Relaxed structures: TaVCrC2

Films of TaVCrC2 with (11-20) faces were cut to different thicknesses. Each has the bulk's composition, and bare surfaces. The in-plane lattice was held at the bulk's, and all atoms relaxed.

The (11-20) surface of TaVCrC2 (R3m), 4.5 Å film, relaxed in PBEsol:
15
Lattice="7.046 0.0001 0 -1.255 4.9951 0 0 0 15.9737" pbc="T T F"
C 5.687 0.64 6.456
Ta 3.634 3.756 6.546
C 0.245 4.351 6.526
V -0.617 2.575 6.705
Cr 2.039 1.078 6.9
V 6.984 0.031 7.987
Ta 4.323 1.193 7.987
C 0.728 1.983 7.987
C 5.034 3.168 7.987
Cr 1.49 3.794 7.987
Cr 2.039 1.078 9.074
V -0.617 2.575 9.269
Ta 3.634 3.756 9.427
C 0.245 4.351 9.448
C 5.687 0.64 9.518

The (11-20) surface of TaVCrC2 (R3m), 4.5 Å film, relaxed in r2SCAN:
15
Lattice="7.0834 -0.0013 0 -1.2627 5.0256 0 0 0 15.9737" pbc="T T F"
C 5.718 0.658 6.452
Ta 3.619 3.822 6.536
C 0.252 4.359 6.508
V -0.611 2.591 6.735
Cr 2.066 1.038 6.893
V 7.005 0.032 7.987
Ta 4.333 1.227 7.987
C 0.769 1.969 7.987
C 5.014 3.216 7.987
Cr 1.534 3.791 7.987
Cr 2.066 1.038 9.081
V -0.611 2.591 9.239
Ta 3.619 3.822 9.438
C 5.718 0.658 9.521
C 0.252 4.359 9.465

The (11-20) surface of TaVCrC2 (R3m), 5.9 Å film, spin-polarized, relaxed in PBEsol:
20
Lattice="7.046 0.0001 0 -1.255 4.9951 0 0 0 17.4606" pbc="T T F"
C 5.711 0.623 6.443
C 0.239 4.372 6.532
Ta 3.582 3.783 6.552
Cr 2.018 1.118 6.742
V -0.56 2.51 6.717
C 5.06 3.136 7.912
V 7.042 0.012 7.968
Ta 4.302 1.183 7.951
C 0.808 1.939 7.977
Cr 1.382 3.804 8.014
Cr 2.009 1.307 9.447
C 5.687 0.638 9.548
V 6.414 2.509 9.493
Ta 3.674 3.68 9.51
C 0.181 4.436 9.484
V 0.067 0.013 10.744
Cr 1.39 3.616 10.718
Ta 4.21 1.285 10.908
C 0.866 1.874 10.929
C 5.083 3.12 11.018

The (11-20) surface of TaVCrC2 (R3m), 7.4 Å film, spin-polarized, relaxed in PBEsol:
25
Lattice="7.046 0.0001 0 -1.255 4.9951 0 0 0 18.9475" pbc="T T F"
C 5.722 0.614 6.434
Ta 3.59 3.776 6.543
C 0.27 4.368 6.524
V -0.553 2.501 6.719
Cr 2.01 1.134 6.77
Ta 4.293 1.157 7.945
C 5.075 3.111 7.899
C 0.792 1.955 8.007
Cr 1.369 3.84 8.046
V -1.249 4.992 7.989
C 5.7 0.603 9.474
Cr 1.923 1.31 9.474
V -0.622 2.545 9.474
Ta 3.704 3.624 9.474
C 0.17 4.455 9.474
C 0.792 1.955 10.94
Cr 1.369 3.84 10.901
Ta 4.293 1.157 11.003
C 5.075 3.111 11.049
V -1.249 4.992 10.959
Cr 2.01 1.134 12.178
V -0.553 2.501 12.228
Ta 3.59 3.776 12.405
C 0.27 4.368 12.423
C 5.722 0.614 12.514

The (11-20) surface of TaVCrC2 (R3m), 7.4 Å film, spin-polarized, relaxed in r2SCAN (doubtful):
25
Lattice="7.0834 -0.0013 0 -1.2627 5.0256 0 0 0 18.9475" pbc="T T F"
C 5.733 0.608 6.419
Ta 3.624 3.799 6.51
C 0.27 4.373 6.518
Cr 2.023 1.172 6.664
V -0.557 2.528 6.686
Ta 4.333 1.168 7.929
C 5.094 3.129 7.884
C 0.776 1.967 7.978
Cr 1.393 3.848 8.022
V -1.259 5.019 7.96
C 5.723 0.607 9.474
Cr 1.943 1.298 9.474
V 6.435 2.567 9.474
Ta 3.74 3.662 9.474
C 0.172 4.472 9.474
Cr 1.393 3.848 10.926
Ta 4.333 1.168 11.018
C 0.776 1.967 10.97
V -1.259 5.019 10.987
C 5.094 3.129 11.064
Cr 2.023 1.172 12.283
V -0.557 2.528 12.262
Ta 3.624 3.799 12.438
C 0.27 4.373 12.429
C 5.733 0.608 12.529

The (11-20) surface of TaVCrC2 (R3m), 8.9 Å film, spin-polarized, relaxed in PBEsol:
30
Lattice="7.046 0.0001 0 -1.255 4.9951 0 0 0 20.4343" pbc="T T F"
C 5.723 0.615 6.42
Ta 3.617 3.775 6.533
C 0.267 4.372 6.523
V -0.553 2.507 6.72
Cr 2.017 1.131 6.771
Ta 4.299 1.148 7.934
C 5.084 3.106 7.914
C 0.807 1.956 8.001
V -1.243 4.99 8.008
Cr 1.357 3.846 8.052
C 5.707 0.583 9.458
Cr 1.921 1.337 9.511
V -0.612 2.529 9.479
Ta 3.684 3.602 9.456
C 0.163 4.466 9.487
C 0.79 1.969 10.948
Cr 1.294 3.834 10.924
V 0.015 0.031 10.955
Ta 4.311 1.105 10.978
C 5.08 3.08 10.976
Cr 1.984 1.348 12.383
V -0.616 2.492 12.427
C 0.18 4.453 12.433
C 5.711 0.608 12.52
Ta 3.671 3.645 12.5
V 0.074 0.009 13.714
Cr 1.389 3.628 13.664
Ta 4.244 1.278 13.901
C 0.895 1.875 13.911
C 5.096 3.112 14.014

The (11-20) surface of TaVCrC2 (R3m), 8.9 Å film, spin-polarized, relaxed in r2SCAN (doubtful):
30
Lattice="7.0834 -0.0013 0 -1.2627 5.0256 0 0 0 20.4343" pbc="T T F"
C 5.717 0.605 6.393
Ta 3.685 3.774 6.473
C 0.244 4.37 6.503
Cr 2.003 1.18 6.646
V -0.561 2.528 6.666
Ta 4.338 1.148 7.909
C 5.105 3.117 7.895
C 0.798 1.971 7.97
Cr 1.406 3.875 7.982
V -1.246 5.006 7.991
C 5.728 0.587 9.447
Cr 1.917 1.356 9.514
V -0.629 2.553 9.45
Ta 3.719 3.629 9.456
C 0.174 4.501 9.464
Cr 1.285 3.869 10.921
V 0.002 0.04 10.984
Ta 4.351 1.116 10.978
C 0.805 1.988 10.97
C 5.096 3.099 10.988
V -0.614 2.493 12.443
C 5.737 0.604 12.539
Cr 2.038 1.362 12.452
Ta 3.706 3.66 12.526
C 0.167 4.484 12.465
V 0.07 0.015 13.769
Cr 1.372 3.693 13.788
C 0.875 1.857 13.932
Ta 4.317 1.261 13.962
C 5.086 3.118 14.042
